Relaxed structures: ScHfIr2

In ScHfIr2, one Sc atom in 8 was replaced by Ti or Ta. All runs used one cell of 32 atoms, in which the atoms and the lattice relaxed.

ScHfIr2 (P4/mmm), relaxed in r2SCAN+SOC:
{"group": "P4/mmm", "cell": {"a": 3.13, "c": 6.958}, "sites": [["Hf", "1b", 0, 0, 0.5], ["Ir", "2h", 0.5, 0.5, 0.2547], ["Sc", "1a", 0, 0, 0]]}

Ti substituting for Sc in ScHfIr2 (P4/mmm), 1 in 8, relaxed in r2SCAN:
{"group": "I4/mmm", "cell": {"a": 8.814, "c": 13.914}, "sites": [["Hf", "4d", 0, 0.5, 0.25], ["Hf", "4e", 0, 0, 0.2494], ["Hf", "8f", 0.25, 0.25, 0.25], ["Ir", "16n", 0, 0.2455, 0.1233], ["Ir", "16n", 0, 0.251, 0.3729], ["Sc", "2b", 0, 0, 0.5], ["Sc", "4c", 0, 0.5, 0], ["Sc", "8h", 0.2499, 0.2499, 0.5], ["Ti", "2a", 0, 0, 0]]}

Ti substituting for Sc in ScHfIr2 (P4/mmm), 1 in 8, relaxed in PBEsol:
{"group": "I4/mmm", "cell": {"a": 8.758, "c": 13.817}, "sites": [["Hf", "4d", 0, 0.5, 0.25], ["Hf", "4e", 0, 0, 0.2497], ["Hf", "8f", 0.25, 0.25, 0.25], ["Ir", "16n", 0, 0.2456, 0.1225], ["Ir", "16n", 0, 0.251, 0.3739], ["Sc", "2b", 0, 0, 0.5], ["Sc", "4c", 0, 0.5, 0], ["Sc", "8h", 0.2498, 0.2498, 0.5], ["Ti", "2a", 0, 0, 0]]}

Ti substituting for Sc in ScHfIr2 (P4/mmm), 1 in 8, relaxed in r2SCAN+SOC:
{"group": "I4/mmm", "cell": {"a": 8.813, "c": 13.919}, "sites": [["Hf", "4d", 0, 0.5, 0.25], ["Hf", "4e", 0, 0, 0.2494], ["Hf", "8f", 0.25, 0.25, 0.25], ["Ir", "16n", 0, 0.2455, 0.1234], ["Ir", "16n", 0, 0.251, 0.3726], ["Sc", "2b", 0, 0, 0.5], ["Sc", "4c", 0, 0.5, 0], ["Sc", "8h", 0.2498, 0.2498, 0.5], ["Ti", "2a", 0, 0, 0]]}

Ti substituting for Sc in ScHfIr2 (P4/mmm), 1 in 8, relaxed in HSE06:
{"group": "I4/mmm", "cell": {"a": 8.782, "c": 14.01}, "sites": [["Hf", "4d", 0, 0.5, 0.25], ["Hf", "4e", 0, 0, 0.249], ["Hf", "8f", 0.25, 0.25, 0.25], ["Ir", "16n", 0, 0.2448, 0.1227], ["Ir", "16n", 0, 0.251, 0.3725], ["Sc", "2b", 0, 0, 0.5], ["Sc", "4c", 0, 0.5, 0], ["Sc", "8h", 0.2494, 0.2494, 0.5], ["Ti", "2a", 0, 0, 0]]}

Ta substituting for Sc in ScHfIr2 (P4/mmm), 1 in 8, relaxed in r2SCAN:
{"group": "I4/mmm", "cell": {"a": 8.804, "c": 14.008}, "sites": [["Hf", "4d", 0, 0.5, 0.25], ["Hf", "4e", 0, 0, 0.2505], ["Hf", "8f", 0.25, 0.25, 0.25], ["Ir", "16n", 0, 0.2449, 0.1226], ["Ir", "16n", 0, 0.2515, 0.3726], ["Sc", "2b", 0, 0, 0.5], ["Sc", "4c", 0, 0.5, 0], ["Sc", "8h", 0.2476, 0.2476, 0.5], ["Ta", "2a", 0, 0, 0]]}

Ta substituting for Sc in ScHfIr2 (P4/mmm), 1 in 8, relaxed in PBEsol:
{"group": "I4/mmm", "cell": {"a": 8.75, "c": 13.908}, "sites": [["Hf", "4d", 0, 0.5, 0.25], ["Hf", "4e", 0, 0, 0.2509], ["Hf", "8f", 0.25, 0.25, 0.25], ["Ir", "16n", 0, 0.2454, 0.1222], ["Ir", "16n", 0, 0.2516, 0.3736], ["Sc", "2b", 0, 0, 0.5], ["Sc", "4c", 0, 0.5, 0], ["Sc", "8h", 0.2477, 0.2477, 0.5], ["Ta", "2a", 0, 0, 0]]}

Ta substituting for Sc in ScHfIr2 (P4/mmm), 1 in 8, relaxed in r2SCAN+SOC:
{"group": "I4/mmm", "cell": {"a": 8.799, "c": 14.02}, "sites": [["Hf", "4d", 0, 0.5, 0.25], ["Hf", "4e", 0, 0, 0.2504], ["Hf", "8f", 0.25, 0.25, 0.25], ["Ir", "16n", 0, 0.245, 0.1227], ["Ir", "16n", 0, 0.2515, 0.3722], ["Sc", "2b", 0, 0, 0.5], ["Sc", "4c", 0, 0.5, 0], ["Sc", "8h", 0.2475, 0.2475, 0.5], ["Ta", "2a", 0, 0, 0]]}

Ta substituting for Sc in ScHfIr2 (P4/mmm), 1 in 8, relaxed in HSE06:
{"group": "I4/mmm", "cell": {"a": 8.768, "c": 14.111}, "sites": [["Hf", "4d", 0, 0.5, 0.25], ["Hf", "4e", 0, 0, 0.2506], ["Hf", "8f", 0.25, 0.25, 0.25], ["Ir", "16n", 0, 0.2445, 0.1222], ["Ir", "16n", 0, 0.2513, 0.3725], ["Sc", "2b", 0, 0, 0.5], ["Sc", "4c", 0, 0.5, 0], ["Sc", "8h", 0.2471, 0.2471, 0.5], ["Ta", "2a", 0, 0, 0]]}
